Trigonal Pb4Sn2Se5Te from first principles

The starting structure is that of PbSe (Fm-3m), with 1/3 of the Pb replaced by Sn and 1/6 of the Se replaced by Te in one ordered arrangement.

Our DFT code relaxed the cell in PBEsol, with our DFT code's soft PAW datasets, plane waves to 420 eV, Gaussian smearing of 0.02 eV. That geometry also served for the hybrid HSE06 (VASP) and OFR2 (VASP). A copy was also relaxed with the machine-learned potential PET-OMAD-S.

Computing times, on virtual CPUs of a shared AMD EPYC server
Method | k-points | One run
PBEsol (our DFT code) | 7×7×1 | 77 s on 1 CPU
OFR2 (VASP) | 7×7×1 | not given
r2SCAN (GPAW) | 7×7×1 | not given
HISS (our DFT code) | 4×4×1 | 59 s on 2 CPUs
HSE06 (VASP) | 4×4×1 | not given
PET-OMAD-S | n/a | under 1 s on 1 CPU
One run is the wall time to compute the 12-atom cell from scratch, at fixed geometry with those k-points, plus any analysis of its bands, orbitals and charges, which differs between methods.

Spin-orbit coupling is left out of the properties listed below, though the crystal holds Pb and Te. OFR2 is an orbital-free form of r2SCAN, made for metals, which takes the density's Laplacian in place of the kinetic energy density. OFR2 typically makes a semiconductor's gap 1.0 eV too narrow.

The crystal is trigonal (P3m1). Its primitive cell in POSCAR format:
Pb4Sn2Se5Te
1.0
3.7363 2.1571 0
-3.7363 2.1571 0
0 0 21.1849
Se Sn Te Pb
5 2 1 4
Direct
0 0 0.2611
0.3333 0.6667 0.4173
0.6667 0.3333 0.5845
0 0 0.7409
0.3333 0.6667 0.9077
0.6667 0.3333 0.3406
0.3333 0.6667 0.6642
0.6667 0.3333 0.0845
0 0 0.9916
0.3333 0.6667 0.1793
0 0 0.5024
0.6667 0.3333 0.8259

Sn has 6 Se at 2.97 to 3.01 Å.

Band gap (eV): HSE06 gives 0.34, OFR2 gives 0.14
Formation energy (eV/atom): PBEsol gives −0.474, PET-OMAD-S gives −0.470
Volume per atom (Å³): PBEsol gives 28.46, PET-OMAD-S gives 28.52
Bulk modulus (GPa): PBEsol gives 51, PET-OMAD-S gives 47
Shear modulus (GPa): PBEsol gives 30, PET-OMAD-S gives 23
Debye temperature from elasticity (K): PBEsol gives 212, PET-OMAD-S gives 186

The polar vibrations of monochalcogenides of Ge, Sn or Pb are sensitive to the pseudopotential, the basis and, with a narrow gap or none, the k-mesh. Under one functional, two programs can differ on them by tens of cm⁻¹, and even on whether the cell is stable, so a difference between methods needn't come from the functional. At 0 K, PBEsol finds no imaginary vibration at the zone centre.